Au2Ga2S3Se (R3m)

Au2Ga2S3Se was built from In2Ga2S3Se (R3m; itself made from GaS by substitution) by replacing In by Au.

We optimised the atoms and lattice with plane-wave r2SCAN+D3(BJ) in our DFT code, keeping the symmetry. For comparison we relaxed it with rVV10 (our DFT code).

Computing times, on virtual CPUs of a shared AMD EPYC server
Method | k-points | One run
r2SCAN+D3(BJ) (our DFT code) | 11×11×11 | 3.1 min on 2 CPUs
r2SCAN+D3(BJ) (VASP) | 11×11×11 | not given
rVV10 (our DFT code) | 11×11×11 | 3.9 min on 1 CPU
r2SCAN (our DFT code) | 11×11×11 | 2.3 min on 2 CPUs
HSE06+D3(BJ) (our DFT code) | 6×6×6 | 1.8 min on 6 CPUs
HISS (our DFT code) | 6×6×6 | 96 s on 6 CPUs
One run is the wall time to compute the 8-atom cell from scratch, at fixed geometry with those k-points, plus any analysis of its bands, orbitals and charges, which differs between methods.

A machine-learned potential finds that this structure, once disturbed, distorts and gains at least 80 meV per atom. The formation energy's elemental references include the S8 molecule. The density of states is a broadened average over interpolated bands, and can be 20% or more from the value at the Fermi level itself.

The crystal is trigonal (R3m). Its primitive cell in POSCAR format:
Au2Ga2S3Se
1.0
3.8557 0 0
1.9278 3.3391 0
0 -2.2261 14.7447
S Ga Se Au
3 2 1 2
Direct
0.3785 0.2429 0.8644
0.6196 0.7609 0.1413
0.8834 0.2332 0.3497
0.4745 0.0509 0.5764
0.5294 0.9411 0.4117
0.1165 0.7669 0.6504
0.0318 0.9363 0.9045
0.9661 0.0678 0.1016

Property | Method and value
Formation energy (eV/atom) | r2SCAN+D3(BJ) gives −0.210, rVV10 gives −0.186
Volume per atom (Å³) | r2SCAN+D3(BJ) gives 23.73, rVV10 gives 24.79
Density of states at E_F (states/eV per atom) | r2SCAN+D3(BJ) gives 0.29, rVV10 gives 0.35

It has no band gap in r2SCAN+D3(BJ), and the states at the Fermi level are mainly S p and Au d.